Computed properties of Sr2TiTaO6 (I4/m)

This crystal was built from Ca2BiTaO6 (I4/m; itself made from SrTiO3 by substitution) by replacing Bi by Ti, then replacing Ca by Sr.

PBEsol: plane-wave DFT (VASP), gave the structure
MACE-MPA-0: machine-learned potential, relaxed for itself

Computing times, on virtual CPUs of a shared server
Method | k-points | One run
PBEsol (VASP) | 8×8×8 | 5.1 min on 1 CPU
r2SCAN (VASP) | 8×8×8 | 4.3 min on 4 CPUs
MACE-MPA-0 | n/a | under 1 s on 1 CPU
One run is the wall time to compute the 10-atom cell from scratch, at fixed geometry with those k-points, plus any analysis of its bands, orbitals and charges, which differs between methods.

The density of states is a broadened average over interpolated bands, and can be 20% or more from the value at the Fermi level itself.

The crystal is tetragonal (I4/m). Its primitive cell in POSCAR format:
Sr2TiTaO6
1.0
-2.7935 2.7935 3.9768
2.7935 -2.7935 3.9768
2.7935 2.7935 -3.9768
O Sr Ta Ti
6 2 1 1
Direct
0.7757 0.2776 0.0533
0.2776 0.2243 0.5019
0.7224 0.7757 0.4981
0.2243 0.7224 0.9467
0.7491 0.7491 0
0.2509 0.2509 0
0.75 0.25 0.5
0.25 0.75 0.5
0 0 0
0.5 0.5 0

Method | Formation energy (eV/atom) | Volume per atom (Å³) | Density of states at E_F (states/eV per atom)
PBEsol | −3.186 | 12.41 | 0.22
MACE-MPA-0 | −3.200 | 12.86 | n/a

It has no band gap in PBEsol, and the states at the Fermi level are mainly Ti d and Ta d.

At 0 K, MACE-MPA-0 finds a vibration that is very soft or unstable. Local-orbital PBE in the program CP2K relaxes the crystal into a higher symmetry, or very nearly so.